Relaxed structures: Y2ScAu

Films of Y2ScAu were cut with (010) or (100) faces. Each has the bulk's composition, and bare surfaces. Indices refer to the conventional cell of the ordered crystal (Imm2). The in-plane lattice was held at the bulk's, and all atoms relaxed.

The (100) surface of Y2ScAu (Imm2), 10.7 Å film, relaxed in r2SCAN (VASP):
24
Lattice="5.1754 0 0 0 11.11 0 0 0 21.9337" pbc="T T F"
Y 2.588 5.261 6.452
Y 0 7.897 6.577
Sc 2.588 10.261 6.581
Au 0 2.724 6.714
Au 2.588 7.87 7.947
Y 0 0.117 8.195
Y 2.588 2.391 8.341
Sc 0 4.751 8.424
Sc 2.588 10.175 9.918
Y 2.588 5.603 10.118
Y 0 7.962 10.06
Au 0 2.55 10.165
Y 0 0.048 11.816
Au 2.588 8.105 11.768
Y 2.588 2.407 11.873
Sc 0 4.62 12.016
Sc 2.588 10.306 13.51
Y 0 7.946 13.593
Y 2.588 5.672 13.738
Au 0 2.315 13.986
Au 2.588 8.279 15.22
Y 2.588 2.342 15.357
Sc 0 4.706 15.353
Y 0 10.816 15.481

The (100) surface of Y2ScAu (Imm2), 10.7 Å film, relaxed in PBEsol (VASP):
24
Lattice="5.0926 0 0 0 10.9023 0 0 0 21.9337" pbc="T T F"
Y 2.546 5.181 6.519
Y 0 7.756 6.584
Sc 2.546 10.146 6.617
Au 0 2.608 6.769
Au 2.546 7.781 8.011
Y 0 0.053 8.255
Y 2.546 2.334 8.36
Sc 0 4.677 8.428
Sc 2.546 10.032 9.948
Y 0 7.798 10.047
Y 2.546 5.445 10.119
Au 0 2.488 10.172
Au 2.546 7.939 11.762
Y 0 10.896 11.815
Y 2.546 2.347 11.886
Sc 0 4.581 11.986
Sc 2.546 10.128 13.505
Y 0 7.785 13.574
Y 2.546 5.505 13.679
Au 0 2.33 13.922
Au 2.546 8.059 15.164
Sc 0 4.695 15.316
Y 2.546 2.305 15.35
Y 0 10.632 15.415
